Relaxed structures: Al3B3Sb4As2

Biaxial strain was applied to Al3B3Sb4As2 in the (0001) plane. Positive strain is tensile. Indices refer to the conventional cell of the ordered crystal (P3m1). The atoms and the rest of the lattice relaxed, so that the only stress is the imposed one.

Al3B3Sb4As2 (P3m1), relaxed in AM05 (VASP):
{"group": "P3m1", "cell": {"a": 3.9, "c": 19.705}, "sites": [["Al", "1a", 0, 0, 0.3263], ["Al", "1a", 0, 0, 0.8443], ["Al", "1c", "2/3", "1/3", 0.6504], ["As", "1a", 0, 0, 0.2011], ["As", "1b", "1/3", "2/3", 0.372], ["B", "1b", "1/3", "2/3", 0.0205], ["B", "1b", "1/3", "2/3", 0.478], ["B", "1c", "2/3", "1/3", 0.171], ["Sb", "1a", 0, 0, 0.7112], ["Sb", "1b", "1/3", "2/3", 0.9047], ["Sb", "1c", "2/3", "1/3", 0.0558], ["Sb", "1c", "2/3", "1/3", 0.5149]]}

Al3B3Sb4As2 (P3m1), relaxed in r2SCAN+SOC (our DFT code):
{"group": "P3m1", "cell": {"a": 3.922, "c": 19.662}, "sites": [["Al", "1a", 0, 0, 0.3272], ["Al", "1a", 0, 0, 0.8444], ["Al", "1c", "2/3", "1/3", 0.6519], ["As", "1a", 0, 0, 0.2019], ["As", "1b", "1/3", "2/3", 0.3718], ["B", "1b", "1/3", "2/3", 0.0193], ["B", "1b", "1/3", "2/3", 0.4783], ["B", "1c", "2/3", "1/3", 0.1703], ["Sb", "1a", 0, 0, 0.7108], ["Sb", "1b", "1/3", "2/3", 0.9029], ["Sb", "1c", "2/3", "1/3", 0.0549], ["Sb", "1c", "2/3", "1/3", 0.5161]]}

Al3B3Sb4As2 (P3m1), -0.8% biaxial strain in the (0001) plane, relaxed in r2SCAN (our DFT code):
{"group": "P3m1", "cell": {"a": 3.891, "c": 19.725}, "sites": [["Al", "1a", 0, 0, 0.3268], ["Al", "1a", 0, 0, 0.8441], ["Al", "1c", "2/3", "1/3", 0.6513], ["As", "1a", 0, 0, 0.2019], ["As", "1b", "1/3", "2/3", 0.372], ["B", "1b", "1/3", "2/3", 0.0195], ["B", "1b", "1/3", "2/3", 0.4782], ["B", "1c", "2/3", "1/3", 0.1703], ["Sb", "1a", 0, 0, 0.7112], ["Sb", "1b", "1/3", "2/3", 0.9035], ["Sb", "1c", "2/3", "1/3", 0.0552], ["Sb", "1c", "2/3", "1/3", 0.516]]}

Al3B3Sb4As2 (P3m1), -0.8% biaxial strain in the (0001) plane, relaxed in PBEsol (our DFT code):
{"group": "P3m1", "cell": {"a": 3.857, "c": 19.778}, "sites": [["Al", "1a", 0, 0, 0.3259], ["Al", "1a", 0, 0, 0.8436], ["Al", "1c", "2/3", "1/3", 0.6492], ["As", "1a", 0, 0, 0.2013], ["As", "1b", "1/3", "2/3", 0.3723], ["B", "1b", "1/3", "2/3", 0.0207], ["B", "1b", "1/3", "2/3", 0.4776], ["B", "1c", "2/3", "1/3", 0.1708], ["Sb", "1a", 0, 0, 0.7118], ["Sb", "1b", "1/3", "2/3", 0.9058], ["Sb", "1c", "2/3", "1/3", 0.0563], ["Sb", "1c", "2/3", "1/3", 0.5147]]}

Al3B3Sb4As2 (P3m1), -0.8% biaxial strain in the (0001) plane, relaxed in r2SCAN+SOC (our DFT code):
{"group": "P3m1", "cell": {"a": 3.891, "c": 19.722}, "sites": [["Al", "1a", 0, 0, 0.3268], ["Al", "1a", 0, 0, 0.8442], ["Al", "1c", "2/3", "1/3", 0.6514], ["As", "1a", 0, 0, 0.2019], ["As", "1b", "1/3", "2/3", 0.3721], ["B", "1b", "1/3", "2/3", 0.0194], ["B", "1b", "1/3", "2/3", 0.4782], ["B", "1c", "2/3", "1/3", 0.1703], ["Sb", "1a", 0, 0, 0.7112], ["Sb", "1b", "1/3", "2/3", 0.9034], ["Sb", "1c", "2/3", "1/3", 0.0551], ["Sb", "1c", "2/3", "1/3", 0.516]]}

Al3B3Sb4As2 (P3m1), -0.8% biaxial strain in the (0001) plane, relaxed in HSE06 (our DFT code):
{"group": "P3m1", "cell": {"a": 3.874, "c": 19.703}, "sites": [["Al", "1a", 0, 0, 0.3266], ["Al", "1a", 0, 0, 0.8442], ["Al", "1c", "2/3", "1/3", 0.6511], ["As", "1a", 0, 0, 0.2014], ["As", "1b", "1/3", "2/3", 0.3725], ["B", "1b", "1/3", "2/3", 0.0196], ["B", "1b", "1/3", "2/3", 0.4785], ["B", "1c", "2/3", "1/3", 0.1699], ["Sb", "1a", 0, 0, 0.7113], ["Sb", "1b", "1/3", "2/3", 0.904], ["Sb", "1c", "2/3", "1/3", 0.055], ["Sb", "1c", "2/3", "1/3", 0.5158]]}

Al3B3Sb4As2 (P3m1), -1.6% biaxial strain in the (0001) plane, relaxed in r2SCAN (our DFT code):
{"group": "P3m1", "cell": {"a": 3.86, "c": 19.792}, "sites": [["Al", "1a", 0, 0, 0.3265], ["Al", "1a", 0, 0, 0.8438], ["Al", "1c", "2/3", "1/3", 0.6507], ["As", "1a", 0, 0, 0.202], ["As", "1b", "1/3", "2/3", 0.3723], ["B", "1b", "1/3", "2/3", 0.0196], ["B", "1b", "1/3", "2/3", 0.478], ["B", "1c", "2/3", "1/3", 0.1703], ["Sb", "1a", 0, 0, 0.7115], ["Sb", "1b", "1/3", "2/3", 0.904], ["Sb", "1c", "2/3", "1/3", 0.0555], ["Sb", "1c", "2/3", "1/3", 0.5159]]}

Al3B3Sb4As2 (P3m1), -1.6% biaxial strain in the (0001) plane, relaxed in PBEsol (our DFT code):
{"group": "P3m1", "cell": {"a": 3.825, "c": 19.884}, "sites": [["Al", "1a", 0, 0, 0.3255], ["Al", "1a", 0, 0, 0.8432], ["Al", "1c", "2/3", "1/3", 0.6481], ["As", "1a", 0, 0, 0.2015], ["As", "1b", "1/3", "2/3", 0.3725], ["B", "1b", "1/3", "2/3", 0.021], ["B", "1b", "1/3", "2/3", 0.4771], ["B", "1c", "2/3", "1/3", 0.1708], ["Sb", "1a", 0, 0, 0.7123], ["Sb", "1b", "1/3", "2/3", 0.9068], ["Sb", "1c", "2/3", "1/3", 0.0568], ["Sb", "1c", "2/3", "1/3", 0.5143]]}

Al3B3Sb4As2 (P3m1), -1.6% biaxial strain in the (0001) plane, relaxed in r2SCAN+SOC (our DFT code):
{"group": "P3m1", "cell": {"a": 3.859, "c": 19.788}, "sites": [["Al", "1a", 0, 0, 0.3265], ["Al", "1a", 0, 0, 0.8438], ["Al", "1c", "2/3", "1/3", 0.6507], ["As", "1a", 0, 0, 0.202], ["As", "1b", "1/3", "2/3", 0.3723], ["B", "1b", "1/3", "2/3", 0.0196], ["B", "1b", "1/3", "2/3", 0.478], ["B", "1c", "2/3", "1/3", 0.1702], ["Sb", "1a", 0, 0, 0.7115], ["Sb", "1b", "1/3", "2/3", 0.904], ["Sb", "1c", "2/3", "1/3", 0.0554], ["Sb", "1c", "2/3", "1/3", 0.5159]]}

Al3B3Sb4As2 (P3m1), -1.6% biaxial strain in the (0001) plane, relaxed in HSE06 (our DFT code):
{"group": "P3m1", "cell": {"a": 3.842, "c": 19.765}, "sites": [["Al", "1a", 0, 0, 0.3262], ["Al", "1a", 0, 0, 0.844], ["Al", "1c", "2/3", "1/3", 0.6506], ["As", "1a", 0, 0, 0.2014], ["As", "1b", "1/3", "2/3", 0.3728], ["B", "1b", "1/3", "2/3", 0.0196], ["B", "1b", "1/3", "2/3", 0.4783], ["B", "1c", "2/3", "1/3", 0.1699], ["Sb", "1a", 0, 0, 0.7117], ["Sb", "1b", "1/3", "2/3", 0.9045], ["Sb", "1c", "2/3", "1/3", 0.0552], ["Sb", "1c", "2/3", "1/3", 0.5157]]}

Al3B3Sb4As2 (P3m1), -2.4% biaxial strain in the (0001) plane, relaxed in r2SCAN (our DFT code):
{"group": "P3m1", "cell": {"a": 3.828, "c": 19.874}, "sites": [["Al", "1a", 0, 0, 0.3261], ["Al", "1a", 0, 0, 0.8433], ["Al", "1c", "2/3", "1/3", 0.6499], ["As", "1a", 0, 0, 0.2021], ["As", "1b", "1/3", "2/3", 0.3725], ["B", "1b", "1/3", "2/3", 0.0198], ["B", "1b", "1/3", "2/3", 0.4777], ["B", "1c", "2/3", "1/3", 0.1703], ["Sb", "1a", 0, 0, 0.7119], ["Sb", "1b", "1/3", "2/3", 0.9049], ["Sb", "1c", "2/3", "1/3", 0.0559], ["Sb", "1c", "2/3", "1/3", 0.5157]]}

Al3B3Sb4As2 (P3m1), -2.4% biaxial strain in the (0001) plane, relaxed in PBEsol (our DFT code):
{"group": "P3m1", "cell": {"a": 3.794, "c": 19.963}, "sites": [["Al", "1a", 0, 0, 0.3251], ["Al", "1a", 0, 0, 0.843], ["Al", "1c", "2/3", "1/3", 0.6475], ["As", "1a", 0, 0, 0.2016], ["As", "1b", "1/3", "2/3", 0.3728], ["B", "1b", "1/3", "2/3", 0.0211], ["B", "1b", "1/3", "2/3", 0.4769], ["B", "1c", "2/3", "1/3", 0.1707], ["Sb", "1a", 0, 0, 0.7127], ["Sb", "1b", "1/3", "2/3", 0.9074], ["Sb", "1c", "2/3", "1/3", 0.057], ["Sb", "1c", "2/3", "1/3", 0.5142]]}

Al3B3Sb4As2 (P3m1), -2.4% biaxial strain in the (0001) plane, relaxed in AM05 (VASP):
{"group": "P3m1", "cell": {"a": 3.806, "c": 19.997}, "sites": [["Al", "1a", 0, 0, 0.3252], ["Al", "1a", 0, 0, 0.843], ["Al", "1c", "2/3", "1/3", 0.6475], ["As", "1a", 0, 0, 0.2016], ["As", "1b", "1/3", "2/3", 0.3727], ["B", "1b", "1/3", "2/3", 0.0212], ["B", "1b", "1/3", "2/3", 0.4769], ["B", "1c", "2/3", "1/3", 0.1708], ["Sb", "1a", 0, 0, 0.7126], ["Sb", "1b", "1/3", "2/3", 0.9073], ["Sb", "1c", "2/3", "1/3", 0.057], ["Sb", "1c", "2/3", "1/3", 0.5142]]}

Al3B3Sb4As2 (P3m1), -2.4% biaxial strain in the (0001) plane, relaxed in r2SCAN+SOC (our DFT code):
{"group": "P3m1", "cell": {"a": 3.828, "c": 19.881}, "sites": [["Al", "1a", 0, 0, 0.3261], ["Al", "1a", 0, 0, 0.8433], ["Al", "1c", "2/3", "1/3", 0.6497], ["As", "1a", 0, 0, 0.2021], ["As", "1b", "1/3", "2/3", 0.3725], ["B", "1b", "1/3", "2/3", 0.0199], ["B", "1b", "1/3", "2/3", 0.4777], ["B", "1c", "2/3", "1/3", 0.1704], ["Sb", "1a", 0, 0, 0.7119], ["Sb", "1b", "1/3", "2/3", 0.905], ["Sb", "1c", "2/3", "1/3", 0.056], ["Sb", "1c", "2/3", "1/3", 0.5156]]}

Al3B3Sb4As2 (P3m1), -2.4% biaxial strain in the (0001) plane, relaxed in HSE06 (our DFT code):
{"group": "P3m1", "cell": {"a": 3.811, "c": 19.837}, "sites": [["Al", "1a", 0, 0, 0.3258], ["Al", "1a", 0, 0, 0.8436], ["Al", "1c", "2/3", "1/3", 0.65], ["As", "1a", 0, 0, 0.2015], ["As", "1b", "1/3", "2/3", 0.373], ["B", "1b", "1/3", "2/3", 0.0198], ["B", "1b", "1/3", "2/3", 0.4781], ["B", "1c", "2/3", "1/3", 0.1699], ["Sb", "1a", 0, 0, 0.712], ["Sb", "1b", "1/3", "2/3", 0.9052], ["Sb", "1c", "2/3", "1/3", 0.0556], ["Sb", "1c", "2/3", "1/3", 0.5156]]}

Al3B3Sb4As2 (P3m1), -2.4% biaxial strain in the (0001) plane, other dimensions held, relaxed in r2SCAN (our DFT code):
{"group": "P3m1", "cell": {"a": 3.828, "c": 19.662}, "sites": [["Al", "1a", 0, 0, 0.3262], ["Al", "1a", 0, 0, 0.8434], ["Al", "1c", "2/3", "1/3", 0.6501], ["As", "1a", 0, 0, 0.2019], ["As", "1b", "1/3", "2/3", 0.3722], ["B", "1b", "1/3", "2/3", 0.0199], ["B", "1b", "1/3", "2/3", 0.478], ["B", "1c", "2/3", "1/3", 0.1706], ["Sb", "1a", 0, 0, 0.7116], ["Sb", "1b", "1/3", "2/3", 0.9045], ["Sb", "1c", "2/3", "1/3", 0.0557], ["Sb", "1c", "2/3", "1/3", 0.5157]]}

Al3B3Sb4As2 (P3m1), -2.4% biaxial strain in the (0001) plane, other dimensions held, relaxed in PBEsol (our DFT code):
{"group": "P3m1", "cell": {"a": 3.794, "c": 19.671}, "sites": [["Al", "1a", 0, 0, 0.3252], ["Al", "1a", 0, 0, 0.843], ["Al", "1c", "2/3", "1/3", 0.6477], ["As", "1a", 0, 0, 0.2014], ["As", "1b", "1/3", "2/3", 0.3723], ["B", "1b", "1/3", "2/3", 0.0214], ["B", "1b", "1/3", "2/3", 0.4772], ["B", "1c", "2/3", "1/3", 0.1712], ["Sb", "1a", 0, 0, 0.7124], ["Sb", "1b", "1/3", "2/3", 0.9071], ["Sb", "1c", "2/3", "1/3", 0.0569], ["Sb", "1c", "2/3", "1/3", 0.5142]]}

Al3B3Sb4As2 (P3m1), -2.4% biaxial strain in the (0001) plane, other dimensions held, relaxed in r2SCAN+SOC (our DFT code):
{"group": "P3m1", "cell": {"a": 3.828, "c": 19.662}, "sites": [["Al", "1a", 0, 0, 0.3262], ["Al", "1a", 0, 0, 0.8435], ["Al", "1c", "2/3", "1/3", 0.65], ["As", "1a", 0, 0, 0.2019], ["As", "1b", "1/3", "2/3", 0.3722], ["B", "1b", "1/3", "2/3", 0.02], ["B", "1b", "1/3", "2/3", 0.478], ["B", "1c", "2/3", "1/3", 0.1706], ["Sb", "1a", 0, 0, 0.7116], ["Sb", "1b", "1/3", "2/3", 0.9045], ["Sb", "1c", "2/3", "1/3", 0.0557], ["Sb", "1c", "2/3", "1/3", 0.5157]]}

Al3B3Sb4As2 (P3m1), -2.4% biaxial strain in the (0001) plane, other dimensions held, relaxed in HSE06 (our DFT code):
{"group": "P3m1", "cell": {"a": 3.811, "c": 19.644}, "sites": [["Al", "1a", 0, 0, 0.3259], ["Al", "1a", 0, 0, 0.8436], ["Al", "1c", "2/3", "1/3", 0.6501], ["As", "1a", 0, 0, 0.2013], ["As", "1b", "1/3", "2/3", 0.3727], ["B", "1b", "1/3", "2/3", 0.02], ["B", "1b", "1/3", "2/3", 0.4784], ["B", "1c", "2/3", "1/3", 0.1702], ["Sb", "1a", 0, 0, 0.7118], ["Sb", "1b", "1/3", "2/3", 0.9049], ["Sb", "1c", "2/3", "1/3", 0.0555], ["Sb", "1c", "2/3", "1/3", 0.5156]]}
